Relaxed structures: C2Si3

A uniaxial stress strained C2Si3 along [100]. Positive strain is tensile. The atoms and the rest of the lattice relaxed, so that the only stress is the imposed one.

C2Si3 (Cm), -1.2% uniaxial strain along [100], relaxed in PBEsol:
{"group": "Cm", "cell": {"a": 16.894, "b": 3.145, "c": 4.625, "beta": 105.27}, "sites": [["C", "2a", 0.1177, 0.5, 0.1343], ["C", "2a", 0.2012, 0, 0.7204], ["C", "2a", 0.298, 0.5, 0.3227], ["C", "2a", 0.3801, 0.5, 0.5777], ["Si", "2a", 0.0126, 0.5, 0.1946], ["Si", "2a", 0.1123, 0, 0.8985], ["Si", "2a", 0.2045, 0.5, 0.4856], ["Si", "2a", 0.2918, 0, 0.0751], ["Si", "2a", 0.3934, 0, 0.8224], ["Si", "2a", 0.4883, 0.5, 0.5187]]}

C2Si3 (Cm), -2.4% uniaxial strain along [100], relaxed in PBEsol:
{"group": "Cm", "cell": {"a": 16.689, "b": 3.148, "c": 4.646, "beta": 105.02}, "sites": [["C", "2a", 0.1178, 0.5, 0.1344], ["C", "2a", 0.2014, 0, 0.7199], ["C", "2a", 0.2981, 0.5, 0.322], ["C", "2a", 0.38, 0.5, 0.5775], ["Si", "2a", 0.0119, 0.5, 0.1951], ["Si", "2a", 0.1123, 0, 0.9003], ["Si", "2a", 0.2043, 0.5, 0.4857], ["Si", "2a", 0.292, 0, 0.0758], ["Si", "2a", 0.3934, 0, 0.8203], ["Si", "2a", 0.4888, 0.5, 0.5189]]}

C2Si3 (Cm), -3.6% uniaxial strain along [100], relaxed in PBEsol:
{"group": "Cm", "cell": {"a": 16.484, "b": 3.149, "c": 4.666, "beta": 104.76}, "sites": [["C", "2a", 0.118, 0.5, 0.1345], ["C", "2a", 0.2015, 0, 0.7194], ["C", "2a", 0.2982, 0.5, 0.3213], ["C", "2a", 0.3799, 0.5, 0.5775], ["Si", "2a", 0.0112, 0.5, 0.1952], ["Si", "2a", 0.1122, 0, 0.9021], ["Si", "2a", 0.204, 0.5, 0.4859], ["Si", "2a", 0.2922, 0, 0.0764], ["Si", "2a", 0.3934, 0, 0.8184], ["Si", "2a", 0.4893, 0.5, 0.5192]]}

C2Si3 (Cm), -3.6% uniaxial strain along [100], other dimensions held, relaxed in PBEsol:
{"group": "Cm", "cell": {"a": 16.484, "b": 3.142, "c": 4.592, "beta": 104.95}, "sites": [["C", "2a", 0.1181, 0.5, 0.1336], ["C", "2a", 0.2014, 0, 0.7186], ["C", "2a", 0.2979, 0.5, 0.3208], ["C", "2a", 0.3798, 0.5, 0.5781], ["Si", "2a", 0.012, 0.5, 0.1958], ["Si", "2a", 0.1122, 0, 0.9007], ["Si", "2a", 0.2043, 0.5, 0.4862], ["Si", "2a", 0.2919, 0, 0.0763], ["Si", "2a", 0.3935, 0, 0.8203], ["Si", "2a", 0.4888, 0.5, 0.5197]]}
